Relaxed structures: NaP3O8

In NaP3O8, a fraction x of the Na atoms was replaced by Cu. Every composition used one cell of 24 atoms with 2 of these sites, and the atoms and the lattice relaxed.

NaP3O8 (C2/m), relaxed in HSE06 (VASP):
{"group": "C2/m", "cell": {"a": 7.579, "b": 4.838, "c": 7.495, "beta": 90.46}, "sites": [["Na", "2a", 0, 0, 0], ["O", "4i", 0.2114, 0.5, 0.1209], ["O", "4i", 0.214, 0, 0.5431], ["O", "8j", 0.0291, 0.2428, 0.3397], ["P", "2c", 0, 0, 0.5], ["P", "4i", 0.148, 0.5, 0.3047]]}

NaP3O8 (C2/m), relaxed in N12 (VASP):
{"group": "C2/m", "cell": {"a": 7.578, "b": 4.822, "c": 7.497, "beta": 90.27}, "sites": [["Na", "2a", 0, 0, 0], ["O", "4i", 0.2122, 0, 0.4551], ["O", "4i", 0.2152, 0.5, 0.8785], ["O", "8j", 0.0324, 0.2429, 0.6594], ["P", "2c", 0, 0, 0.5], ["P", "4i", 0.1509, 0.5, 0.6954]]}

NaCuP6O16 (C2/m), unstable to distortion according to a learned potential, relaxed in PBEsol (VASP):
{"group": "C2/m", "cell": {"a": 16.447, "b": 4.869, "c": 7.631, "beta": 110.79}, "sites": [["Cu", "2a", 0, 0, 0], ["Na", "2d", 0, 0.5, 0.5], ["O", "4i", 0.0642, 0.5, 0.2986], ["O", "4i", 0.0653, 0, 0.8453], ["O", "4i", 0.2256, 0.5, 0.5203], ["O", "4i", 0.2345, 0, 0.0189], ["O", "8j", 0.1639, 0.2576, 0.7189], ["O", "8j", 0.1783, 0.2441, 0.2178], ["P", "4i", 0.1538, 0, 0.8345], ["P", "4i", 0.1565, 0.5, 0.3179], ["P", "4i", 0.2447, 0.5, 0.7488]]}

NaCuP6O16 (C2/m), unstable to distortion according to a learned potential, relaxed in r2SCAN (VASP):
{"group": "C2/m", "cell": {"a": 16.29, "b": 4.852, "c": 7.58, "beta": 112.05}, "sites": [["Cu", "2a", 0, 0, 0], ["Na", "2d", 0, 0.5, 0.5], ["O", "4i", 0.0621, 0.5, 0.2931], ["O", "4i", 0.0632, 0, 0.836], ["O", "4i", 0.2255, 0.5, 0.519], ["O", "4i", 0.2335, 0, 0.0181], ["O", "8j", 0.1634, 0.257, 0.7147], ["O", "8j", 0.1769, 0.2448, 0.2147], ["P", "4i", 0.1524, 0, 0.8285], ["P", "4i", 0.1549, 0.5, 0.3137], ["P", "4i", 0.2452, 0.5, 0.7486]]}

NaCuP6O16 (C2/m), unstable to distortion according to a learned potential, relaxed in N12 (VASP):
{"group": "C2/m", "cell": {"a": 16.828, "b": 4.811, "c": 7.674, "beta": 108.15}, "sites": [["Cu", "2a", 0, 0, 0], ["Na", "2d", 0, 0.5, 0.5], ["O", "4i", 0.072, 0.5, 0.3168], ["O", "4i", 0.0725, 0, 0.8595], ["O", "4i", 0.2224, 0.5, 0.5253], ["O", "4i", 0.2308, 0, 0.0239], ["O", "8j", 0.1697, 0.2571, 0.7351], ["O", "8j", 0.1824, 0.2445, 0.2333], ["P", "4i", 0.1574, 0, 0.8456], ["P", "4i", 0.16, 0.5, 0.3305], ["P", "4i", 0.2451, 0.5, 0.7492]]}

CuP3O8 (C2/m), relaxed in HSE06 (VASP):
{"group": "C2/m", "cell": {"a": 7.724, "b": 4.817, "c": 8.545, "beta": 103.11}, "sites": [["Cu", "2a", 0, 0, 0], ["O", "4i", 0.1981, 0, 0.4552], ["O", "4i", 0.207, 0, 0.1573], ["O", "8j", 0.0698, 0.2435, 0.6423], ["P", "2c", 0, 0, 0.5], ["P", "4i", 0.1934, 0.5, 0.6747]]}

CuP3O8 (C2/m), relaxed in PBEsol (VASP):
{"group": "C2/m", "cell": {"a": 7.7, "b": 4.856, "c": 8.149, "beta": 101.72}, "sites": [["Cu", "2a", 0, 0, 0], ["O", "4i", 0.2044, 0, 0.4592], ["O", "4i", 0.2145, 0, 0.1413], ["O", "8j", 0.0623, 0.2432, 0.6512], ["P", "2c", 0, 0, 0.5], ["P", "4i", 0.1874, 0.5, 0.6821]]}

CuP3O8 (C2/m), relaxed in r2SCAN (VASP):
{"group": "C2/m", "cell": {"a": 7.642, "b": 4.837, "c": 7.959, "beta": 100.41}, "sites": [["Cu", "2a", 0, 0, 0], ["O", "4i", 0.2054, 0, 0.4582], ["O", "4i", 0.2206, 0, 0.1371], ["O", "8j", 0.0589, 0.2439, 0.6531], ["P", "2c", 0, 0, 0.5], ["P", "4i", 0.1832, 0.5, 0.6852]]}

CuP3O8 (C2/m), relaxed in N12 (VASP):
{"group": "C2/m", "cell": {"a": 7.75, "b": 4.8, "c": 8.788, "beta": 104.82}, "sites": [["Cu", "2a", 0, 0, 0], ["O", "4i", 0.1934, 0, 0.4529], ["O", "4i", 0.1977, 0, 0.1642], ["O", "8j", 0.0766, 0.2436, 0.6381], ["P", "2c", 0, 0, 0.5], ["P", "4i", 0.2, 0.5, 0.6714]]}
